Crystal record: Co3Cd2 (P4/mmm)

Co3Cd2 was modelled from Co3Ga2 (P4/mmm) by replacing Ga by Al, then replacing Al by Cd.

r2SCAN: meta-GGA DFT (VASP), gave the structure
PBEsol: plane-wave DFT (VASP), relaxed for itself
SevenNet-0: machine-learned potential, relaxed for itself

Computing times, on virtual CPUs of a shared Intel Xeon server
Method | k-points | One run
r2SCAN (VASP) | 11×11×2 | not given
r2SCAN (GPAW) | 11×11×2 | 15 min on 8 CPUs
PBEsol (VASP) | 11×11×2 | not given
MGGAC (VASP) | 11×11×2 | not given
SevenNet-0 | n/a | under 1 s on 1 CPU
One run is the wall time to compute the 10-atom cell from scratch, at fixed geometry with those k-points, plus any analysis of its bands, orbitals and charges, which differs between methods.

The cell's proportions changed by 25% as it relaxed. A machine-learned potential finds that this structure, once disturbed, distorts and gains at least 38 meV per atom. r2SCAN tends to overstate a metal's moments. The density of states is a broadened average over interpolated bands, and can be 20% or more from the value at the Fermi level itself. The spins were started parallel, and another order may lie lower.

The crystal is tetragonal (P4/mmm). Its primitive cell in extended XYZ format, in Å:
10
Lattice="-2.8776 0 0 0 -2.8776 0 0 0 17.737" pbc="T T T"
Co 0 0 0
Co -1.439 -1.439 8.868
Co 0 0 3.791
Co 0 0 13.946
Co 0 0 7.573
Co 0 0 10.164
Cd -1.439 -1.439 1.895
Cd -1.439 -1.439 15.842
Cd -1.439 -1.439 5.675
Cd -1.439 -1.439 12.062

Property | Method and value
Formation energy (eV/atom) | r2SCAN gives 0.251, PBEsol gives 0.333, SevenNet-0 gives 0.293
Spin moment per atom (μB) | r2SCAN gives 1.04, PBEsol gives 0.79
Volume per atom (Å³) | r2SCAN gives 14.69, PBEsol gives 13.79, SevenNet-0 gives 14.69
Bulk modulus (GPa) | SevenNet-0 gives 114
Density of states at E_F (states/eV per atom) | r2SCAN gives 0.55, PBEsol gives 1.62

It has no band gap in r2SCAN, and the states at the Fermi level are mainly Co d.

At 0 K, SevenNet-0 finds it unstable, with imaginary vibration in a supercell of 40 atoms (down to 84i cm⁻¹). In r2SCAN it is unstable against its elements.